Monoclinic Cu2SbPS6 from first principles

Cu2SbPS6 was built from CuPS3 (C2/m) by replacing 50% of the P by Sb in an ordered pattern.

The geometry is from HSE06 (VASP, 500 eV cutoff) under symmetry constraints. Values from r2SCAN (VASP) follow a separate relaxation.

Computing times, on virtual CPUs of a shared Intel Xeon server
Method | k-points | One run
HSE06 (VASP) | 3×3×2 | 6.5 min on 8 CPUs
r2SCAN (VASP) | 5×5×4 | 3.6 min on 8 CPUs
PBE0-1/3 (VASP) | 3×3×2 | 3.3 min on 8 CPUs
One run is the wall time to compute the 10-atom cell from scratch, at fixed geometry with those k-points, plus any analysis of its bands, orbitals and charges, which differs between methods. Semilocal runs correct the energies, forces and stresses of HSE06 (VASP) for a coarse k-mesh, and a single run's time leaves them out.

A machine-learned potential finds that this structure, once disturbed, distorts and gains at least 12 meV per atom. Spin-orbit coupling is left out of the properties listed below, though the crystal holds Sb. The formation energy's elemental references include orthorhombic P and the S8 molecule. The HSE06 k-mesh is coarse, which can put its gap about 0.05 eV off.

The crystal is monoclinic (Cm). Its primitive cell in JSON:
{"lattice_angstrom": [[5.4663, -3.3138, 0.0389], [5.4663, 3.3138, 0.0389], [-4.7088, 0.0, 6.66]], "species": ["Sb", "P", "S", "S", "S", "S", "S", "S", "Cu", "Cu"], "fractional": [[0.3563, 0.3563, 0.2837], [0.6444, 0.6444, 0.7171], [0.7634, 0.2733, 0.5349], [0.2733, 0.7634, 0.5349], [0.1278, 0.1278, 0.2368], [0.8387, 0.8387, 0.7441], [0.3553, 0.3553, 0.9982], [0.6497, 0.6497, 0.9691], [0.7497, 0.2413, 0.9905], [0.2413, 0.7497, 0.9905]]}

Property | Method and value
Band gap (eV) | HSE06 gives 1.54, r2SCAN gives 0.56
Formation energy (eV/atom) | HSE06 gives −0.173, r2SCAN gives −0.185
Volume per atom (Å³) | HSE06 gives 24.25, r2SCAN gives 23.55
Harmonic-mean electron mass (m_e) | r2SCAN gives 1.396

In HSE06 the gap is indirect; the valence edge is mainly Cu d and S p. PBE0-1/3 typically makes a semiconductor's gap 1.1 eV too wide. The hybrid PBE0-1/3 in the program VASP disagrees on the band gap, giving 2.87 eV. Local-orbital LDA in the program SIESTA disagrees on the volume per atom, giving 19.52 Å³.

At 0 K, the machine-learned potential MACE-MPA-0 finds it unstable, with imaginary vibration at the zone centre (down to 32i cm⁻¹).